Relaxed structures: Pb2SeTe

In Pb2SeTe, a fraction x of the Pb atoms was replaced by Sn. Every composition used one cell of 8 atoms with 4 of these sites, and the atoms and the lattice relaxed.

Pb2SeTe (Pmm2), relaxed in optB86b-vdW (VASP):
{"group": "Pmm2", "cell": {"a": 4.483, "b": 6.326, "c": 4.522}, "sites": [["Pb", "1a", 0, 0, 0.9912], ["Pb", "1d", 0.5, 0.5, 0.4415], ["Se", "1c", 0.5, 0, 0.4413], ["Te", "1b", 0, 0.5, 0.9331]]}

Pb2SeTe (Pmm2), relaxed in rMS-RPBEl (VASP):
{"group": "Pmm2", "cell": {"a": 4.501, "b": 6.361, "c": 4.604}, "sites": [["Pb", "1a", 0, 0, 0.0061], ["Pb", "1d", 0.5, 0.5, 0.445], ["Se", "1c", 0.5, 0, 0.427], ["Te", "1b", 0, 0.5, 0.9289]]}

Pb2SeTe (Pmm2), relaxed in B3LYP (our DFT code):
{"group": "Pmm2", "cell": {"a": 4.553, "b": 6.48, "c": 4.804}, "sites": [["Pb", "1a", 0, 0, 0.0172], ["Pb", "1d", 0.5, 0.5, 0.4649], ["Se", "1c", 0.5, 0, 0.4102], ["Te", "1b", 0, 0.5, 0.9149]]}

Pb2SeTe (Pmm2), relaxed in WC (SIESTA):
{"group": "Pmm2", "cell": {"a": 4.461, "b": 6.291, "c": 4.482}, "sites": [["Pb", "1a", 0, 0, 0.9838], ["Pb", "1d", 0.5, 0.5, 0.4435], ["Se", "1c", 0.5, 0, 0.4434], ["Te", "1b", 0, 0.5, 0.9365]]}

SnPb3Se2Te2 (Fmm2), relaxed in optB86b-vdW (VASP):
{"group": "Fmm2", "cell": {"a": 8.924, "b": 12.575, "c": 9.056}, "sites": [["Pb", "4a", 0, 0, 0.5075], ["Pb", "8b", 0.25, 0.25, 0.2778], ["Se", "8d", 0.2397, 0, 0.785], ["Sn", "4a", 0, 0, 0.995], ["Te", "8c", 0, 0.2474, 0.0323]]}

SnPb3Se2Te2 (Fmm2), relaxed in rMS-RPBEl (VASP):
{"group": "Fmm2", "cell": {"a": 8.952, "b": 12.648, "c": 9.202}, "sites": [["Pb", "4a", 0, 0, 0.5], ["Pb", "8b", 0.25, 0.25, 0.2763], ["Se", "8d", 0.2386, 0, 0.7913], ["Sn", "4a", 0, 0, 0.9918], ["Te", "8c", 0, 0.2478, 0.033]]}

SnPb3Se2Te2 (Fmm2), relaxed in HSE06 (our DFT code):
{"group": "Fmm2", "cell": {"a": 8.915, "b": 12.653, "c": 9.161}, "sites": [["Pb", "4a", 0, 0, 0.5026], ["Pb", "8b", 0.25, 0.25, 0.2758], ["Se", "8d", 0.237, 0, 0.7918], ["Sn", "4a", 0, 0, 0.9913], ["Te", "8c", 0, 0.2481, 0.0319]]}

SnPb3Se2Te2 (Fmm2), relaxed in B3LYP (our DFT code):
{"group": "Fmm2", "cell": {"a": 9.04, "b": 12.911, "c": 9.624}, "sites": [["Pb", "4a", 0, 0, 0.4939], ["Pb", "8b", 0.25, 0.25, 0.2663], ["Se", "8d", 0.2391, 0, 0.7999], ["Sn", "4a", 0, 0, 0.9874], ["Te", "8c", 0, 0.2489, 0.0396]]}

SnPb3Se2Te2 (Fmm2), relaxed in WC (SIESTA):
{"group": "Fmm2", "cell": {"a": 8.879, "b": 12.497, "c": 8.969}, "sites": [["Pb", "4a", 0, 0, 0.5104], ["Pb", "8b", 0.25, 0.25, 0.2773], ["Se", "8d", 0.2414, 0, 0.7835], ["Sn", "4a", 0, 0, 0.9985], ["Te", "8c", 0, 0.2472, 0.0313]]}

SnPbSeTe (C2), relaxed in optB86b-vdW (VASP):
{"group": "C2", "cell": {"a": 8.876, "b": 8.957, "c": 7.669, "beta": 125.3}, "sites": [["Pb", "2a", 0, 0.491, 0], ["Pb", "2b", 0, 0.7223, 0.5], ["Se", "4c", 0.2367, 0.2176, 0.9924], ["Sn", "2a", 0, 0.0028, 0], ["Sn", "2b", 0, 0.2227, 0.5], ["Te", "4c", 0.2487, 0.9665, 0.4947]]}

SnPbSeTe (C2), relaxed in SCAN (GPAW):
{"group": "C2", "cell": {"a": 8.798, "b": 9.127, "c": 7.637, "beta": 125.07}, "sites": [["Pb", "2a", 0, 0.5007, 0], ["Pb", "2b", 0, 0.7288, 0.5], ["Se", "4c", 0.2361, 0.2092, 0.9937], ["Sn", "2a", 0, 0.0075, 0], ["Sn", "2b", 0, 0.2312, 0.5], ["Te", "4c", 0.2481, 0.4603, 0.5041]]}

SnPbSeTe (C2), relaxed in rMS-RPBEl (VASP):
{"group": "C2", "cell": {"a": 8.897, "b": 9.073, "c": 7.699, "beta": 125.29}, "sites": [["Pb", "2a", 0, 0.5036, 0], ["Pb", "2b", 0, 0.7761, 0.5], ["Se", "4c", 0.243, 0.7877, 0.0086], ["Sn", "2a", 0, 0.9932, 0], ["Sn", "2b", 0, 0.2748, 0.5], ["Te", "4c", 0.2456, 0.035, 0.4951]]}

SnPbSeTe (C2), relaxed in HSE06 (our DFT code):
{"group": "C2", "cell": {"a": 8.857, "b": 9.08, "c": 7.686, "beta": 125.03}, "sites": [["Pb", "2a", 0, 0.4969, 0], ["Pb", "2b", 0, 0.7248, 0.5], ["Se", "4c", 0.2342, 0.2108, 0.9927], ["Sn", "2a", 0, 0.0082, 0], ["Sn", "2b", 0, 0.2279, 0.5], ["Te", "4c", 0.249, 0.4638, 0.5043]]}

SnPbSeTe (C2), relaxed in B3LYP (our DFT code):
{"group": "C2", "cell": {"a": 8.958, "b": 9.696, "c": 7.834, "beta": 124.83}, "sites": [["Pb", "2a", 0, 0.5071, 0], ["Pb", "2b", 0, 0.7337, 0.5], ["Se", "4c", 0.2382, 0.2018, 0.9967], ["Sn", "2a", 0, 0.0148, 0], ["Sn", "2b", 0, 0.2418, 0.5], ["Te", "4c", 0.2457, 0.4531, 0.5025]]}

SnPbSeTe (C2), relaxed in WC (SIESTA):
{"group": "C2", "cell": {"a": 8.829, "b": 8.884, "c": 7.63, "beta": 125.34}, "sites": [["Pb", "2a", 0, 0.4898, 0], ["Pb", "2b", 0, 0.7226, 0.5], ["Se", "4c", 0.2383, 0.219, 0.9919], ["Sn", "2a", 0, 0.9992, 0], ["Sn", "2b", 0, 0.2224, 0.5], ["Te", "4c", 0.2485, 0.9675, 0.4946]]}

Sn3PbSe2Te2 (Fmm2), relaxed in optB86b-vdW (VASP):
{"group": "Fmm2", "cell": {"a": 8.792, "b": 12.43, "c": 8.992}, "sites": [["Pb", "4a", 0, 0, 0.2759], ["Se", "8c", 0, 0.2465, 0.7877], ["Sn", "4a", 0, 0, 0.7764], ["Sn", "8b", 0.25, 0.25, 0.0003], ["Te", "8d", 0.2483, 0, 0.5323]]}

Sn3PbSe2Te2 (Fmm2), relaxed in rMS-RPBEl (VASP):
{"group": "Fmm2", "cell": {"a": 8.795, "b": 12.472, "c": 9.097}, "sites": [["Pb", "4a", 0, 0, 0.2735], ["Se", "8c", 0, 0.2461, 0.7928], ["Sn", "4a", 0, 0, 0.7755], ["Sn", "8b", 0.25, 0.25, 0.4967], ["Te", "8d", 0.2475, 0, 0.5325]]}

Sn3PbSe2Te2 (Fmm2), relaxed in HSE06 (our DFT code):
{"group": "Fmm2", "cell": {"a": 8.744, "b": 12.503, "c": 9.137}, "sites": [["Pb", "4a", 0, 0, 0.2732], ["Se", "8c", 0, 0.2465, 0.7954], ["Sn", "4a", 0, 0, 0.7707], ["Sn", "8b", 0.25, 0.25, 0.4952], ["Te", "8d", 0.2473, 0, 0.5338]]}

Sn3PbSe2Te2 (Fmm2), relaxed in B3LYP (our DFT code):
{"group": "Fmm2", "cell": {"a": 8.843, "b": 12.804, "c": 9.801}, "sites": [["Pb", "4a", 0, 0, 0.2641], ["Se", "8c", 0, 0.2483, 0.8043], ["Sn", "4a", 0, 0, 0.7556], ["Sn", "8b", 0.25, 0.25, 0.4878], ["Te", "8d", 0.2452, 0, 0.5446]]}

Sn3PbSe2Te2 (Fmm2), relaxed in WC (SIESTA):
{"group": "Fmm2", "cell": {"a": 8.755, "b": 12.362, "c": 8.902}, "sites": [["Pb", "4a", 0, 0, 0.2757], ["Se", "8c", 0, 0.2464, 0.7854], ["Sn", "4a", 0, 0, 0.7769], ["Sn", "8b", 0.25, 0.25, 0.0034], ["Te", "8d", 0.2485, 0, 0.5314]]}

Sn2SeTe (Pmm2), relaxed in optB86b-vdW (VASP):
{"group": "Pmm2", "cell": {"a": 4.372, "b": 6.187, "c": 4.434}, "sites": [["Se", "1c", 0.5, 0, 0.4315], ["Sn", "1a", 0, 0, 0.9949], ["Sn", "1d", 0.5, 0.5, 0.4468], ["Te", "1b", 0, 0.5, 0.9338]]}

Sn2SeTe (Pmm2), relaxed in rMS-RPBEl (VASP):
{"group": "Pmm2", "cell": {"a": 4.369, "b": 6.195, "c": 4.481}, "sites": [["Se", "1c", 0.5, 0, 0.4238], ["Sn", "1a", 0, 0, 0.0065], ["Sn", "1d", 0.5, 0.5, 0.4465], ["Te", "1b", 0, 0.5, 0.9302]]}

Sn2SeTe (Pmm2), relaxed in HSE06 (our DFT code):
{"group": "Pmm2", "cell": {"a": 4.344, "b": 6.219, "c": 4.506}, "sites": [["Se", "1c", 0.5, 0, 0.4165], ["Sn", "1a", 0, 0, 0.0074], ["Sn", "1d", 0.5, 0.5, 0.4553], ["Te", "1b", 0, 0.5, 0.9279]]}

Sn2SeTe (Pmm2), relaxed in B3LYP (our DFT code) (doubtful: it relaxed to a cell whose proportions differ from the given one's by over 8%):
{"group": "Pmm2", "cell": {"a": 4.372, "b": 6.381, "c": 4.916}, "sites": [["Se", "1c", 0.5, 0, 0.3962], ["Sn", "1a", 0, 0, 0.027], ["Sn", "1d", 0.5, 0.5, 0.4833], ["Te", "1b", 0, 0.5, 0.9006]]}

Sn2SeTe (Pmm2), relaxed in WC (SIESTA):
{"group": "Pmm2", "cell": {"a": 4.354, "b": 6.154, "c": 4.397}, "sites": [["Se", "1c", 0.5, 0, 0.4356], ["Sn", "1a", 0, 0, 0.9886], ["Sn", "1d", 0.5, 0.5, 0.4469], ["Te", "1b", 0, 0.5, 0.9361]]}
